Relaxed structures: In2MnZr2S6

In In2MnZr2S6, every Zr atom was replaced by Sn or Hf. Each began in the structure of In2MnZr2S6, and the atoms and the lattice relaxed within its symmetry.

In2MnZr2S6 (C2/m), spin-polarized, relaxed in PBEsol (VASP):
{"group": "C2/m", "cell": {"a": 6.259, "b": 10.885, "c": 7.577, "beta": 106.07}, "sites": [["In", "4h", 0, 0.1674, 0.5], ["Mn", "2a", 0, 0, 0], ["S", "4i", 0.2397, 0.5, 0.198], ["S", "8j", 0.234, 0.1677, 0.2022], ["Zr", "4g", 0, 0.3336, 0]]}
